Computed properties of CaMnS2 (R3m)

This crystal was built from CdMnS2 (Cm; itself made from CdS by substitution) by relaxing it anew from a structure of space group R3m, then replacing Cd by Ca.

Method
We optimised the atoms and lattice with plane-wave PBEsol in VASP, keeping the symmetry. For comparison we relaxed it with the machine-learned potential SevenNet-0.

Computing times, on virtual CPUs of a shared server
Method | k-points | One run
PBEsol (VASP) | 11×11×11 | 4.1 min on 2 CPUs
SevenNet-0 | n/a | under 1 s on 1 CPU
One run is the wall time to compute the 4-atom cell from scratch, at fixed geometry with those k-points, plus any analysis of its bands, orbitals and charges, which differs between methods.

The formation energy's elemental references include antiferromagnetic fcc Mn and the S8 molecule. Bulk CaMnS2 was computed with parallel spins. At its relaxed geometry under PBEsol, the lower of two antiparallel starts ends about 120 meV per magnetic atom lower, so the moment, gap and stability given are not the ground state's.

Properties
Property | PBEsol | SevenNet-0
Band gap (eV) | 0.77 | n/a
Formation energy (eV/atom) | −1.093 | −1.169
Spin moment per atom (μB) | 1.25 | n/a
Volume per atom (Å³) | 25.15 | 26.56
Bulk modulus (GPa) | n/a | 43

In PBEsol the valence edge is mainly Mn d and S p; the conduction edge is mainly Mn d.

Stability
At 0 K, SevenNet-0 finds no imaginary vibration in a supercell of 16 atoms.

Structure
The crystal is trigonal, R3m (No. 160, hexagonal axes), with a = 4.129 Å, c = 20.441 Å. Its sites are S 3a (0, 0, 0.8656), 3a (0, 0, 0.3858); Mn 3a (0, 0, 0.5004); Ca 3a (0, 0, 0.9982). Ca has 4 S at 2.63 to 2.71 Å; Mn has 4 S at 2.34 to 2.47 Å.